IrCu3Al6 (P3m1)

The starting structure is a calculated one, made by putting other elements into a structure from the Materials Project or the Crystallography Open Database and relaxing it with the learned potential PET-OMat.

Our DFT code relaxed the cell in r2SCAN, with our DFT code's soft PAW datasets, plane waves to 500 eV, Gaussian smearing of 0.1 eV. A copy was also relaxed with PBEsol (our DFT code) and the machine-learned potential PET-OMAD-S.

Computing times, on virtual CPUs of a shared AMD EPYC server
Method | k-points | One run
r2SCAN (our DFT code) | 9×9×3 | 60 s on 1 CPU
r2SCAN (VASP) | 9×9×3 | not given
PBEsol (our DFT code) | 9×9×3 | 35 s on 1 CPU
r2SCAN+SOC (our DFT code) | 9×9×3 | 2 min on 1 CPU
OFR2 (VASP) | 9×9×3 | not given
HSE06 (our DFT code) | 9×9×3 | 72 s on 6 CPUs
PET-OMAD-S | n/a | under 1 s on 1 CPU
One run is the wall time to compute the 10-atom cell from scratch, at fixed geometry with those k-points, plus any analysis of its bands, orbitals and charges, which differs between methods.

The density of states is a broadened average over interpolated bands, and can be 20% or more from the value at the Fermi level itself.

The crystal is trigonal, P3m1 (No. 156), with a = 4.154 Å, c = 9.983 Å. Its sites are Al 1a (0, 0, 0.252), 1a (0, 0, 0.752), 1b (1/3, 2/3, 0.396), 1b (1/3, 2/3, 0.897), 1c (2/3, 1/3, 0.049), 1c (2/3, 1/3, 0.576); Cu 1a (0, 0, 0.498), 1b (1/3, 2/3, 0.154), 1b (1/3, 2/3, 0.646); Ir 1a (0, 0, 0.000).

Formation energy (eV/atom): r2SCAN gives −0.448, PBEsol gives −0.396, PET-OMAD-S gives −0.382
Volume per atom (Å³): r2SCAN gives 14.92, PBEsol gives 14.85, PET-OMAD-S gives 14.84
Bulk modulus (GPa): PBEsol gives 128, PET-OMAD-S gives 117
Density of states at E_F (states/eV per atom): r2SCAN gives 0.16, PBEsol gives 0.18
Shear modulus (GPa): PBEsol gives 81, PET-OMAD-S gives 65
Debye temperature from elasticity (K): PBEsol gives 490, PET-OMAD-S gives 439
Highest phonon at Γ (cm⁻¹): PBEsol gives 387, PET-OMAD-S gives 376

It has no band gap in r2SCAN. It has none in HSE06 either.

At 0 K, PBEsol finds no imaginary vibration at the zone centre.